Triclinic K3RbAl4As4O2 from first principles

This crystal was derived from Cs2In2As2O (C2/m) by replacing Cs by Rb, then replacing In by Al, then replacing 75% of the Rb by K in an ordered pattern.

Structure relaxed by HSE06 in the program VASP. Relaxed separately: r2SCAN (VASP) and the machine-learned potential SevenNet-0+D3(BJ).

Computing times, on virtual CPUs of a shared Intel Xeon server
Method | k-points | One run
HSE06 (VASP) | 3×2×2 | 5 min on 8 CPUs
r2SCAN (VASP) | 5×4×4 | 4 min on 6 CPUs
mBJ (VASP) | 5×4×4 | 4.6 min on 4 CPUs
mBEEF (VASP) | 5×4×4 | 5.4 min on 4 CPUs
CAM-B3LYP (VASP) | 3×2×2 | 3.8 min on 8 CPUs
SevenNet-0+D3(BJ) | n/a | under 1 s on 1 CPU
One run is the wall time to compute the 14-atom cell from scratch, at fixed geometry with those k-points, plus any analysis of its bands, orbitals and charges, which differs between methods. Semilocal runs correct the energies, forces and stresses of HSE06 (VASP) for a coarse k-mesh, and a single run's time leaves them out.

The HSE06 k-mesh is coarse, which can put its gap about 0.05 eV off.

The crystal is triclinic (P1). Its primitive cell in fractional coordinates:
a, b, c = 6.138, 7.492, 8.01 Å; α, β, γ = 105.48°, 70.93°, 81.72°
O 0.9965 0.0062 0.0035
O 0.9992 0.0017 0.4994
As 0.3617 0.2324 0.7181
As 0.361 0.2339 0.2176
As 0.6405 0.7683 0.2807
As 0.6355 0.7695 0.7849
Al 0.7195 0.9499 0.0574
Al 0.7199 0.9482 0.5572
Al 0.2786 0.0535 0.944
Al 0.2797 0.0528 0.4429
K 0.7876 0.3326 0.8869
K 0.7905 0.3283 0.3836
K 0.213 0.6673 0.1142
Rb 0.2168 0.6555 0.6096

Property | Method and value
Band gap (eV) | HSE06 gives 2.68, r2SCAN gives 2.36
Formation energy (eV/atom) | HSE06 gives −1.252, r2SCAN gives −1.336, SevenNet-0+D3(BJ) gives −1.092
Volume per atom (Å³) | HSE06 gives 23.18, r2SCAN gives 22.94, SevenNet-0+D3(BJ) gives 22.91
Bulk modulus (GPa) | SevenNet-0+D3(BJ) gives 29

In HSE06 the gap is direct in this ordered cell; the valence edge is mainly As p. CAM-B3LYP typically makes a semiconductor's gap 2.5 eV too wide. The hybrid CAM-B3LYP in the program VASP disagrees on the band gap, giving 5.28 eV.

At 0 K, SevenNet-0+D3(BJ) finds no imaginary vibration in a supercell of 28 atoms.